Monoclinic Ti4Tl3InSn4 from first principles

Ti4Tl3InSn4 was modelled from ZrInSn (Cmcm) by replacing Zr by Ti, then replacing 75% of the In by Tl in an ordered pattern.

We optimised the atoms and lattice with plane-wave r2SCAN in VASP, keeping the symmetry. For comparison we relaxed it with PBEsol (VASP) and the machine-learned potential PET-OMat-S.

Computing times, on virtual CPUs of a shared AMD EPYC server
Method | k-points | One run
r2SCAN (VASP) | 6×6×4 | 3.5 min on 8 CPUs
PBEsol (VASP) | 6×6×4 | 2 min on 6 CPUs
PET-OMat-S | n/a | under 1 s on 1 CPU
One run is the wall time to compute the 12-atom cell from scratch, at fixed geometry with those k-points, plus any analysis of its bands, orbitals and charges, which differs between methods.

The density of states is a broadened average over interpolated bands, and can be 20% or more from the value at the Fermi level itself.

The crystal is monoclinic (Cm). Its primitive cell in extended XYZ format, in Å:
12
Lattice="4.132 0.0035 4.1186 -4.132 -0.0035 4.1186 2.0596 -7.5956 0" pbc="T T T"
Ti 2.061 -6.319 3.101
Ti 2.061 -6.319 7.196
Ti 0.015 -1.277 5.148
Ti -0.014 -1.284 1.03
Tl -0.004 -3.656 7.204
Tl -0.004 -3.656 3.093
Tl 2.056 -3.959 1.03
In 2.063 -3.931 5.148
Sn 2.066 -1.067 3.082
Sn -2.066 -1.071 3.096
Sn 0 -6.517 5.148
Sn 4.123 -6.517 5.148

Method | Formation energy (eV/atom) | Volume per atom (Å³) | Bulk modulus (GPa) | Density of states within 0.4 eV of E_F (states/eV per atom)
r2SCAN | −0.029 | 21.55 | n/a | 0.54
PBEsol | −0.095 | 20.90 | n/a | 0.62
PET-OMat-S | −0.009 | 22.08 | 58 | n/a

It has no band gap in r2SCAN, and the states at the Fermi level are mainly Ti d.

At 0 K, PET-OMat-S finds no imaginary vibration in a supercell of 48 atoms.